Ca3Zn3S5Se (P3m1)

Ca3Zn3S5Se was derived from Mg3Zn3S5Se (P3m1; itself made from ZnS by substitution) by replacing Mg by Ca.

Our DFT code relaxed the cell in r2SCAN, with our DFT code's soft PAW datasets, plane waves to 500 eV, Gaussian smearing of 0.02 eV. That geometry also served for the hybrid HSE06 (our DFT code). A copy was also relaxed with PBEsol (our DFT code).

Computing times, on virtual CPUs of a shared AMD EPYC server
Method | k-points | One run
r2SCAN (our DFT code) | 8×8×2 | 1.7 min on 1 CPU
PBEsol (our DFT code) | 8×8×2 | 46 s on 1 CPU
r2SCAN+D3(BJ) (our DFT code) | 8×8×2 | 52 s on 1 CPU
B1WC (VASP) | 5×5×1 | not given
HSE06 (our DFT code) | 5×5×1 | 60 s on 2 CPUs
One run is the wall time to compute the 12-atom cell from scratch, at fixed geometry with those k-points, plus any analysis of its bands, orbitals and charges, which differs between methods.

A machine-learned potential finds that this structure, once disturbed, distorts and gains at least 94 meV per atom. The formation energy's elemental references include the S8 molecule.

The crystal is trigonal, P3m1 (No. 156), with a = 4.107 Å, c = 20.901 Å. Its sites are Ca 1b (1/3, 2/3, 0.8178), 1c (2/3, 1/3, 0.3454), 1a (0, 0, 0.0038); S 1b (1/3, 2/3, 0.9478), 1c (2/3, 1/3, 0.4766), 1c (2/3, 1/3, 0.7633), 1b (1/3, 2/3, 0.2911), 1a (0, 0, 0.6212); Zn 1c (2/3, 1/3, 0.6519), 1b (1/3, 2/3, 0.1802), 1a (0, 0, 0.5101); Se 1a (0, 0, 0.1407).

Property | Method and value
Band gap (eV) | r2SCAN gives 2.20, HSE06 gives 2.71, PBEsol gives 1.68
Formation energy (eV/atom) | r2SCAN gives −1.460, PBEsol gives −1.251
Volume per atom (Å³) | r2SCAN gives 25.45, PBEsol gives 24.81
Harmonic-mean electron mass (m_e) | r2SCAN gives 0.242, PBEsol gives 0.209

In r2SCAN the gap is direct; the valence edge is mainly Se p; the conduction edge is mainly Zn s, S s and Ca s. AK13 in the program VASP disagrees on the harmonic-mean electron mass, giving 0.435 m_e.

At 0 K, r2SCAN finds it unstable, with imaginary vibration at the zone centre (down to 25i cm⁻¹).